Relaxed structures: CaZn2GaAl

Films of CaZn2GaAl with (100) faces were cut to different thicknesses. Each has the bulk's composition, and bare surfaces. Indices refer to the conventional cell of the ordered crystal (Imm2). On the tetragonal axes of the simpler crystal in which Zn and Ga aren't told apart, (100) is of the type {100}. The in-plane lattice was held at the bulk's, and all atoms relaxed.

CaZn2GaAl (Imm2), relaxed in PBEsol:
{"group": "Imm2", "cell": {"a": 4.066, "b": 4.074, "c": 11.155}, "sites": [["Al", "2b", 0, 0.5, 0.7491], ["Ca", "2a", 0, 0, 0.0001], ["Ga", "2a", 0, 0, 0.3914], ["Zn", "2a", 0, 0, 0.6108], ["Zn", "2b", 0, 0.5, 0.2497]]}

The (100) surface of CaZn2GaAl (Imm2), 6.1 Å film, relaxed in r2SCAN:
15
Lattice="4.1126 0 0 0 11.1527 0 0 0 17.0662" pbc="T T F"
Ga 2.056 1.269 6.358
Zn 2.056 9.937 6.43
Ca 2.056 5.558 6.574
Al 0 8.408 6.593
Zn 0 2.696 6.659
Ca 0 0.022 8.533
Al 2.056 2.809 8.533
Zn 0 4.343 8.533
Ga 0 6.772 8.533
Zn 2.056 8.351 8.533
Zn 0 2.696 10.408
Ca 2.056 5.558 10.492
Al 0 8.408 10.473
Zn 2.056 9.937 10.636
Ga 2.056 1.269 10.709

The (100) surface of CaZn2GaAl (Imm2), 6.1 Å film, relaxed in PBEsol:
15
Lattice="4.0744 0 0 0 11.155 0 0 0 17.0662" pbc="T T F"
Ga 2.037 1.263 6.35
Zn 2.037 9.941 6.452
Ca 2.037 5.557 6.584
Al 0 8.396 6.586
Zn 0 2.718 6.652
Ca 0 0.018 8.533
Al 2.037 2.806 8.533
Zn 0 4.347 8.533
Ga 0 6.772 8.533
Zn 2.037 8.355 8.533
Zn 0 2.718 10.414
Ca 2.037 5.557 10.483
Al 0 8.396 10.48
Zn 2.037 9.941 10.614
Ga 2.037 1.263 10.716

The (100) surface of CaZn2GaAl (Imm2), 8.1 Å film, relaxed in r2SCAN:
20
Lattice="4.1126 0 0 0 11.1527 0 0 0 19.0993" pbc="T T F"
Ga 2.056 1.327 6.329
Zn 2.056 9.947 6.4
Al 0 8.363 6.488
Zn 0 2.726 6.641
Ca 2.056 5.517 6.573
Al 2.056 2.796 8.55
Ga 0 6.79 8.467
Zn 2.056 8.367 8.487
Ca 0 11.147 8.463
Zn 0 4.337 8.556
Al 0 8.372 10.55
Zn 2.056 9.914 10.544
Ga 2.056 1.214 10.632
Zn 0 2.79 10.612
Ca 2.056 5.571 10.636
Zn 2.056 8.303 12.458
Ca 0 11.094 12.526
Al 2.056 2.786 12.612
Zn 0 4.371 12.7
Ga 0 6.903 12.77

The (100) surface of CaZn2GaAl (Imm2), 8.1 Å film, relaxed in PBEsol:
20
Lattice="4.0744 0 0 0 11.155 0 0 0 19.0993" pbc="T T F"
Ga 2.037 1.313 6.339
Zn 2.037 9.948 6.43
Al 0 8.355 6.5
Ca 2.037 5.53 6.608
Zn 0 2.734 6.656
Ga 0 6.787 8.485
Zn 2.037 8.366 8.501
Ca 0 11.149 8.465
Al 2.037 2.8 8.553
Zn 0 4.346 8.565
Al 0 8.378 10.546
Zn 2.037 9.924 10.534
Ga 2.037 1.21 10.614
Zn 0 2.788 10.598
Ca 2.037 5.571 10.634
Zn 2.037 8.312 12.444
Ca 0 11.108 12.492
Al 2.037 2.778 12.6
Zn 0 4.371 12.669
Ga 0 6.891 12.76

The (100) surface of CaZn2GaAl (Imm2), 10.2 Å film, relaxed in r2SCAN:
25
Lattice="4.1126 0 0 0 11.1527 0 0 0 21.1324" pbc="T T F"
Ga 2.056 1.324 6.302
Zn 2.056 9.94 6.376
Ca 2.056 5.512 6.522
Al 0 8.375 6.473
Zn 0 2.745 6.584
Al 2.056 2.777 8.526
Zn 0 4.335 8.503
Ga 0 6.808 8.461
Zn 2.056 8.377 8.487
Ca 0 11.15 8.483
Ga 2.056 1.195 10.566
Zn 0 2.789 10.566
Ca 2.056 5.569 10.566
Al 0 8.376 10.566
Zn 2.056 9.89 10.566
Al 2.056 2.777 12.607
Zn 0 4.335 12.629
Zn 2.056 8.377 12.646
Ca 0 11.15 12.649
Ga 0 6.808 12.671
Zn 0 2.745 14.548
Ca 2.056 5.512 14.61
Al 0 8.375 14.66
Ga 2.056 1.324 14.831
Zn 2.056 9.94 14.757

The (100) surface of CaZn2GaAl (Imm2), 10.2 Å film, relaxed in PBEsol:
25
Lattice="4.0744 0 0 0 11.155 0 0 0 21.1324" pbc="T T F"
Ga 2.037 1.31 6.321
Zn 2.037 9.944 6.413
Al 0 8.366 6.498
Zn 0 2.759 6.612
Ca 2.037 5.522 6.567
Al 2.037 2.779 8.542
Zn 0 4.342 8.53
Ga 0 6.801 8.488
Zn 2.037 8.381 8.507
Ca 0 11.15 8.497
Ga 2.037 1.186 10.566
Zn 0 2.789 10.566
Ca 2.037 5.57 10.566
Al 0 8.382 10.566
Zn 2.037 9.901 10.566
Al 2.037 2.779 12.59
Zn 0 4.342 12.602
Ga 0 6.801 12.644
Zn 2.037 8.381 12.625
Ca 0 11.15 12.635
Zn 0 2.759 14.52
Ca 2.037 5.522 14.566
Al 0 8.366 14.635
Zn 2.037 9.944 14.72
Ga 2.037 1.31 14.811

The (100) surface of CaZn2GaAl (Imm2), 12.2 Å film, relaxed in r2SCAN:
30
Lattice="4.1126 0 0 0 11.1527 0 0 0 23.1655" pbc="T T F"
Ga 2.056 1.336 6.287
Zn 2.056 9.941 6.348
Al 0 8.39 6.437
Ca 2.056 5.493 6.498
Zn 0 2.745 6.58
Ga 0 6.805 8.424
Ca 0 0.01 8.458
Al 2.056 2.785 8.525
Zn 0 4.337 8.503
Zn 2.056 8.378 8.465
Al 0 8.349 10.538
Zn 2.056 9.89 10.529
Ga 2.056 1.209 10.558
Zn 0 2.795 10.566
Ca 2.056 5.572 10.574
Al 2.056 2.772 12.628
Zn 0 4.314 12.636
Ga 0 6.786 12.608
Zn 2.056 8.372 12.599
Ca 0 11.148 12.592
Al 0 8.361 14.64
Ga 2.056 1.229 14.741
Zn 0 2.802 14.7
Ca 2.056 5.586 14.708
Zn 2.056 9.914 14.662
Zn 2.056 8.321 16.585
Al 2.056 2.814 16.728
Ca 0 11.069 16.667
Zn 0 4.365 16.817
Ga 0 6.912 16.878

The (100) surface of CaZn2GaAl (Imm2), 12.2 Å film, relaxed in PBEsol:
30
Lattice="4.0744 0 0 0 11.155 0 0 0 23.1655" pbc="T T F"
Ga 2.037 1.325 6.305
Zn 2.037 9.948 6.391
Ca 2.037 5.5 6.543
Al 0 8.382 6.461
Zn 0 2.761 6.6
Ca 0 0.009 8.474
Al 2.037 2.784 8.542
Zn 0 4.343 8.53
Ga 0 6.798 8.456
Zn 2.037 8.384 8.491
Al 0 8.355 10.549
Zn 2.037 9.9 10.537
Ga 2.037 1.201 10.563
Zn 0 2.793 10.575
Ca 2.037 5.568 10.582
Al 2.037 2.778 12.616
Zn 0 4.322 12.628
Ga 0 6.779 12.602
Zn 2.037 8.371 12.591
Ca 0 11.146 12.584
Al 0 8.362 14.623
Zn 2.037 9.92 14.636
Ga 2.037 1.22 14.709
Zn 0 2.806 14.674
Ca 2.037 5.587 14.692
Zn 2.037 8.338 16.566
Ca 0 11.078 16.622
Al 2.037 2.805 16.704
Zn 0 4.371 16.775
Ga 0 6.903 16.861
